Relaxed structures: TaVN2

Biaxial strain was applied to TaVN2 in the (0001) plane. Positive strain is tensile. The atoms and the rest of the lattice relaxed, so that the only stress is the imposed one.

TaVN2 (P-6), relaxed in PBE (VASP):
{"group": "P-6", "cell": {"a": 5.09, "c": 5.685}, "sites": [["N", "6l", 0.3788, 0.0035, 0.2536], ["Ta", "1c", "1/3", "2/3", 0], ["Ta", "1d", "1/3", "2/3", 0.5], ["Ta", "1e", "2/3", "1/3", 0], ["V", "1f", "2/3", "1/3", 0.5], ["V", "2g", 0, 0, 0.2442]]}

TaVN2 (P-6), -2% biaxial strain in the (0001) plane, relaxed in PBE (VASP):
{"group": "P-6", "cell": {"a": 4.988, "c": 5.741}, "sites": [["N", "6l", 0.3809, 0.0041, 0.2547], ["Ta", "1c", "1/3", "2/3", 0], ["Ta", "1d", "1/3", "2/3", 0.5], ["Ta", "1e", "2/3", "1/3", 0], ["V", "1f", "2/3", "1/3", 0.5], ["V", "2g", 0, 0, 0.2481]]}

TaVN2 (P-6), -1% biaxial strain in the (0001) plane, relaxed in PBE (VASP):
{"group": "P-6", "cell": {"a": 5.039, "c": 5.712}, "sites": [["N", "6l", 0.3798, 0.0038, 0.2543], ["Ta", "1c", "1/3", "2/3", 0], ["Ta", "1d", "1/3", "2/3", 0.5], ["Ta", "1e", "2/3", "1/3", 0], ["V", "1f", "2/3", "1/3", 0.5], ["V", "2g", 0, 0, 0.2471]]}

TaVN2 (P-6), +1% biaxial strain in the (0001) plane, relaxed in PBE (VASP):
{"group": "P-6", "cell": {"a": 5.141, "c": 5.661}, "sites": [["N", "6l", 0.378, 0.0031, 0.2531], ["Ta", "1c", "1/3", "2/3", 0], ["Ta", "1d", "1/3", "2/3", 0.5], ["Ta", "1e", "2/3", "1/3", 0], ["V", "1f", "2/3", "1/3", 0.5], ["V", "2g", 0, 0, 0.2426]]}

TaVN2 (P-6), +2% biaxial strain in the (0001) plane, relaxed in PBE (VASP):
{"group": "P-6", "cell": {"a": 5.192, "c": 5.639}, "sites": [["N", "6l", 0.3773, 0.0028, 0.2527], ["Ta", "1c", "1/3", "2/3", 0], ["Ta", "1d", "1/3", "2/3", 0.5], ["Ta", "1e", "2/3", "1/3", 0], ["V", "1f", "2/3", "1/3", 0.5], ["V", "2g", 0, 0, 0.2413]]}

TaVN2 (P-6), +2% biaxial strain in the (0001) plane, other dimensions held, relaxed in PBE (VASP):
{"group": "P-6", "cell": {"a": 5.192, "c": 5.685}, "sites": [["N", "6l", 0.3771, 0.0025, 0.2524], ["Ta", "1c", "1/3", "2/3", 0], ["Ta", "1d", "1/3", "2/3", 0.5], ["Ta", "1e", "2/3", "1/3", 0], ["V", "1f", "2/3", "1/3", 0.5], ["V", "2g", 0, 0, 0.24]]}
